Relaxed structures: AgCd2GaSe4

In AgCd2GaSe4, one Se atom in 16 was replaced by As or Sb. All runs used one cell of 32 atoms, in which the atoms and the lattice relaxed.

As substituting for Se in AgCd2GaSe4 (I-42m), 1 in 16, spin-polarized, relaxed in r2SCAN:
32
Lattice="-6.0676 6.0676 0.0539 -6.108 -6.108 0 -0.033 6.141 11.6066" pbc="T T T"
Ag -6.067 -0.041 0.047
Ga -2.994 2.994 0.052
Se -7.759 -1.604 1.405
Se -10.589 1.632 1.367
Se -4.504 1.651 1.405
Se -7.74 4.481 1.367
Cd -6.128 -3.022 2.914
Cd -9.176 0.001 2.944
Cd -3.086 0.02 2.914
Cd -6.109 3.068 2.944
Se -4.695 -1.413 4.449
Se -1.419 1.419 4.43
Se -7.548 1.44 4.463
Se -4.685 4.685 4.479
Ga -6.117 0.009 5.808
Ag -3.039 3.039 5.783
Ag -9.15 3.041 5.885
Ga -6.084 6.084 5.875
Se -4.687 1.435 7.137
Se -1.435 4.687 7.137
Se -7.501 4.658 7.223
Se -4.658 7.501 7.223
Cd -9.141 6.084 8.741
Cd -6.084 9.141 8.741
Cd -6.106 2.984 8.781
Cd -2.984 6.106 8.781
Se -4.509 4.509 10.229
As -7.737 1.629 10.286
Se -10.566 4.458 10.287
Se -7.737 7.737 10.284
Ag -6.139 0.031 11.583
Ga -3.098 3.098 11.552

As substituting for Se in AgCd2GaSe4 (I-42m), 1 in 16, spin-polarized, relaxed in PBEsol (doubtful):
32
Lattice="-5.9681 5.9681 0.0402 -5.9934 -5.9934 0 -0.0261 6.0195 11.7066" pbc="T T T"
Ag -5.955 -0.039 0.033
Ga -2.915 2.915 0.022
Ag -5.935 5.935 0.041
Se -7.597 -1.546 1.397
Se -10.41 1.596 1.389
Se -4.447 1.604 1.397
Se -7.589 4.416 1.389
Cd -6.014 -2.956 2.926
Cd -3.037 0.02 2.926
Cd -9.001 0.013 2.963
Cd -6.006 3.007 2.963
Se -4.586 -1.407 4.493
Se -7.431 1.438 4.515
Se -1.419 1.419 4.459
Se -4.584 4.584 4.506
Ag -2.989 2.989 5.822
Ga -6.002 0.009 5.863
Ag -8.993 3 5.923
Ga -5.986 5.986 5.898
Se -4.578 1.44 7.202
Se -1.44 4.578 7.202
Se -7.396 4.569 7.268
Se -4.569 7.396 7.268
Cd -6.03 2.932 8.833
Cd -8.987 5.99 8.808
Cd -2.932 6.03 8.833
Cd -5.99 8.987 8.808
Se -4.444 4.444 10.309
As -7.521 1.528 10.395
Se -10.388 4.394 10.361
Se -7.574 7.574 10.371
Ga -3.036 3.036 11.661

Sb substituting for Se in AgCd2GaSe4 (I-42m), 1 in 16, spin-polarized, relaxed in r2SCAN:
32
Lattice="-6.0874 6.0874 0.0727 -6.1328 -6.1328 0 -0.049 6.1818 11.6843" pbc="T T T"
Ag -6.092 -0.041 0.061
Ga -3.051 3.051 0.126
Ag -5.973 5.973 0.205
Se -10.612 1.658 1.432
Se -7.791 4.479 1.432
Se -7.819 -1.559 1.451
Se -4.574 1.686 1.451
Cd -6.165 -2.999 2.917
Cd -3.134 0.032 2.917
Cd -9.212 0.034 3.028
Cd -6.167 3.079 3.028
Se -1.436 1.436 4.398
Se -4.723 -1.41 4.471
Se -4.724 4.724 4.523
Se -7.591 1.458 4.562
Ga -6.136 0.003 5.849
Ag -3.05 3.05 5.757
Ga -6.139 6.139 5.894
Ag -9.21 3.077 5.967
Se -4.663 1.427 7.142
Se -1.427 4.663 7.142
Se -7.535 4.712 7.263
Se -4.712 7.535 7.263
Cd -6.042 3.054 8.736
Cd -3.054 6.042 8.736
Cd -9.169 6.117 8.824
Cd -6.117 9.169 8.824
Sb -7.726 1.593 10.345
Se -4.545 4.545 10.321
Se -10.624 4.491 10.353
Se -7.786 7.786 10.376
Ga -3.126 3.126 11.637

Sb substituting for Se in AgCd2GaSe4 (I-42m), 1 in 16, spin-polarized, relaxed in PBEsol (doubtful):
32
Lattice="-5.9739 5.9739 0.0474 -5.9967 -5.9967 0 -0.0337 6.0304 11.846" pbc="T T T"
Ag -5.959 -0.037 0.031
Ga -2.968 2.968 0.127
Ag -5.835 5.835 0.156
Se -10.399 1.607 1.449
Se -7.603 4.402 1.449
Se -7.618 -1.493 1.453
Se -4.504 1.622 1.453
Cd -6.021 -2.935 2.946
Cd -3.062 0.024 2.946
Cd -9.002 0.05 3.061
Cd -6.046 3.005 3.061
Se -4.594 -1.402 4.535
Se -1.432 1.432 4.455
Se -7.446 1.449 4.64
Se -4.607 4.607 4.566
Ag -2.995 2.995 5.834
Ga -5.996 -0.001 5.934
Ga -6.025 6.025 5.932
Ag -9.026 3.029 6.02
Se -4.534 1.421 7.25
Se -1.421 4.534 7.25
Se -7.412 4.614 7.33
Se -4.614 7.412 7.33
Cd -5.956 2.998 8.809
Cd -2.998 5.956 8.809
Cd -8.981 6.008 8.932
Cd -6.008 8.981 8.932
Se -4.455 4.455 10.444
Sb -7.49 1.493 10.504
Se -10.392 4.395 10.474
Se -7.593 7.593 10.516
Ga -3.044 3.044 11.819
